Relaxed structures: SrCa3Zn2N4

Biaxial strain was applied to SrCa3Zn2N4 in the (001) plane. Positive strain is tensile. Indices refer to the conventional cell of the ordered crystal (Amm2). On the tetragonal axes of the simpler crystal in which Sr and Ca aren't told apart, (001) is of the type {001}. The atoms and the rest of the lattice relaxed, so that the only stress is the imposed one.

SrCa3Zn2N4 (Amm2), relaxed in r2SCAN (VASP):
{"group": "Amm2", "cell": {"a": 5.173, "b": 5.181, "c": 12.614}, "sites": [["Ca", "2a", 0, 0, 0.337], ["Ca", "2a", 0, 0, 0.6629], ["Ca", "2b", 0.5, 0, 0.8378], ["N", "2a", 0, 0, 0.1421], ["N", "2a", 0, 0, 0.8515], ["N", "2b", 0.5, 0, 0.3596], ["N", "2b", 0.5, 0, 0.6486], ["Sr", "2b", 0.5, 0, 0.16], ["Zn", "2a", 0, 0, 0.9969], ["Zn", "2b", 0.5, 0, 0.5037]]}

SrCa3Zn2N4 (Amm2), -0.75% biaxial strain in the (001) plane, relaxed in r2SCAN (VASP):
{"group": "Amm2", "cell": {"a": 5.134, "b": 5.143, "c": 12.655}, "sites": [["Ca", "2a", 0, 0, 0.3372], ["Ca", "2a", 0, 0, 0.6626], ["Ca", "2b", 0.5, 0, 0.838], ["N", "2a", 0, 0, 0.1412], ["N", "2a", 0, 0, 0.8514], ["N", "2b", 0.5, 0, 0.3601], ["N", "2b", 0.5, 0, 0.6483], ["Sr", "2b", 0.5, 0, 0.1606], ["Zn", "2a", 0, 0, 0.9966], ["Zn", "2b", 0.5, 0, 0.5039]]}

SrCa3Zn2N4 (Amm2), -0.75% biaxial strain in the (001) plane, relaxed in PBEsol (VASP):
{"group": "Amm2", "cell": {"a": 5.094, "b": 5.102, "c": 12.559}, "sites": [["Ca", "2a", 0, 0, 0.3371], ["Ca", "2a", 0, 0, 0.6628], ["Ca", "2b", 0.5, 0, 0.838], ["N", "2a", 0, 0, 0.142], ["N", "2a", 0, 0, 0.8508], ["N", "2b", 0.5, 0, 0.3593], ["N", "2b", 0.5, 0, 0.6489], ["Sr", "2b", 0.5, 0, 0.1606], ["Zn", "2a", 0, 0, 0.9967], ["Zn", "2b", 0.5, 0, 0.5038]]}

SrCa3Zn2N4 (Amm2), +0.75% biaxial strain in the (001) plane, relaxed in r2SCAN (VASP):
{"group": "Amm2", "cell": {"a": 5.211, "b": 5.22, "c": 12.577}, "sites": [["Ca", "2a", 0, 0, 0.3367], ["Ca", "2a", 0, 0, 0.6631], ["Ca", "2b", 0.5, 0, 0.8376], ["N", "2a", 0, 0, 0.1429], ["N", "2a", 0, 0, 0.8515], ["N", "2b", 0.5, 0, 0.359], ["N", "2b", 0.5, 0, 0.6488], ["Sr", "2b", 0.5, 0, 0.1594], ["Zn", "2a", 0, 0, 0.9973], ["Zn", "2b", 0.5, 0, 0.5036]]}

SrCa3Zn2N4 (Amm2), +0.75% biaxial strain in the (001) plane, relaxed in PBEsol (VASP):
{"group": "Amm2", "cell": {"a": 5.17, "b": 5.179, "c": 12.48}, "sites": [["Ca", "2a", 0, 0, 0.3367], ["Ca", "2a", 0, 0, 0.6633], ["Ca", "2b", 0.5, 0, 0.8375], ["N", "2a", 0, 0, 0.1438], ["N", "2a", 0, 0, 0.8509], ["N", "2b", 0.5, 0, 0.3581], ["N", "2b", 0.5, 0, 0.6494], ["Sr", "2b", 0.5, 0, 0.1593], ["Zn", "2a", 0, 0, 0.9975], ["Zn", "2b", 0.5, 0, 0.5034]]}

SrCa3Zn2N4 (Amm2), +1.5% biaxial strain in the (001) plane, relaxed in r2SCAN (VASP):
{"group": "Amm2", "cell": {"a": 5.25, "b": 5.259, "c": 12.541}, "sites": [["Ca", "2a", 0, 0, 0.3366], ["Ca", "2a", 0, 0, 0.6633], ["Ca", "2b", 0.5, 0, 0.8373], ["N", "2a", 0, 0, 0.1437], ["N", "2a", 0, 0, 0.8516], ["N", "2b", 0.5, 0, 0.3585], ["N", "2b", 0.5, 0, 0.649], ["Sr", "2b", 0.5, 0, 0.159], ["Zn", "2a", 0, 0, 0.9977], ["Zn", "2b", 0.5, 0, 0.5034]]}

SrCa3Zn2N4 (Amm2), +1.5% biaxial strain in the (001) plane, relaxed in PBEsol (VASP):
{"group": "Amm2", "cell": {"a": 5.209, "b": 5.217, "c": 12.446}, "sites": [["Ca", "2a", 0, 0, 0.3365], ["Ca", "2a", 0, 0, 0.6635], ["Ca", "2b", 0.5, 0, 0.8373], ["N", "2a", 0, 0, 0.1445], ["N", "2a", 0, 0, 0.851], ["N", "2b", 0.5, 0, 0.3576], ["N", "2b", 0.5, 0, 0.6496], ["Sr", "2b", 0.5, 0, 0.1589], ["Zn", "2a", 0, 0, 0.9978], ["Zn", "2b", 0.5, 0, 0.5032]]}

SrCa3Zn2N4 (Amm2), +1.5% biaxial strain in the (001) plane, other dimensions held, relaxed in r2SCAN (VASP):
{"group": "Amm2", "cell": {"a": 5.25, "b": 5.259, "c": 12.615}, "sites": [["Ca", "2a", 0, 0, 0.3364], ["Ca", "2a", 0, 0, 0.6635], ["Ca", "2b", 0.5, 0, 0.8371], ["N", "2a", 0, 0, 0.143], ["N", "2a", 0, 0, 0.8518], ["N", "2b", 0.5, 0, 0.359], ["N", "2b", 0.5, 0, 0.6486], ["Sr", "2b", 0.5, 0, 0.1595], ["Zn", "2a", 0, 0, 0.9975], ["Zn", "2b", 0.5, 0, 0.5034]]}

SrCa3Zn2N4 (Amm2), +1.5% biaxial strain in the (001) plane, other dimensions held, relaxed in PBEsol (VASP):
{"group": "Amm2", "cell": {"a": 5.209, "b": 5.217, "c": 12.518}, "sites": [["Ca", "2a", 0, 0, 0.3363], ["Ca", "2a", 0, 0, 0.6638], ["Ca", "2b", 0.5, 0, 0.837], ["N", "2a", 0, 0, 0.1439], ["N", "2a", 0, 0, 0.8512], ["N", "2b", 0.5, 0, 0.3582], ["N", "2b", 0.5, 0, 0.6492], ["Sr", "2b", 0.5, 0, 0.1594], ["Zn", "2a", 0, 0, 0.9977], ["Zn", "2b", 0.5, 0, 0.5033]]}
